Zn2TiMnO6 (P4/mmm)

This crystal was modelled from Ca2TiMnO6 (P4/mmm; itself made from SrTiO3 by substitution) by replacing Ca by Zn.

How was it computed?
Structure relaxed by LDA in the program VASP. Relaxed separately: the machine-learned potential PET-OMat-S.

Computing times, on virtual CPUs of a shared server
Method | k-points | One run
LDA (VASP) | 8×8×4 | 3.1 min on 2 CPUs
PET-OMat-S | n/a | under 1 s on 1 CPU
One run is the wall time to compute the 10-atom cell from scratch, at fixed geometry with those k-points, plus any analysis of its bands, orbitals and charges, which differs between methods.

A machine-learned potential finds that this structure, once disturbed, distorts and gains at least 403 meV per atom. The density of states is a broadened average over interpolated bands, and can be 20% or more from the value at the Fermi level itself. The orbitals' densities at the program's own Fermi level add up to more than the LDA density of states. Two such values in three are over 10% too low, and some by half. LDA often misses the gap of magnetic compounds like this one. The formation energy's elemental references include antiferromagnetic fcc Mn. Bulk Zn2TiMnO6 was computed with parallel spins. At its relaxed geometry under LDA, one antiparallel start ends about 60 meV per magnetic atom lower, so the moment, gap and stability given are not the ground state's.

Where are the atoms?
The crystal is tetragonal, P4/mmm (No. 123), with a = 3.711 Å, c = 7.353 Å. Its sites are O 2f (0, 1/2, 0), 2h (1/2, 1/2, 0.241), 2e (0, 1/2, 1/2); Zn 2g (0, 0, 0.234); Ti 1d (1/2, 1/2, 1/2); Mn 1c (1/2, 1/2, 0).

What is known of its stability?
At 0 K, PET-OMat-S finds it unstable, with imaginary vibration at the zone centre (down to 238i cm⁻¹).

What does the calculation predict?
Method | Formation energy (eV/atom) | Spin moment per atom (μB) | Volume per atom (Å³) | Density of states at E_F (states/eV per atom)
LDA | −1.772 | 0.30 | 10.12 | 0.16
PET-OMat-S | n/a | n/a | 10.94 | n/a

It has no band gap in LDA, and the states at the Fermi level are mainly Mn d and O p.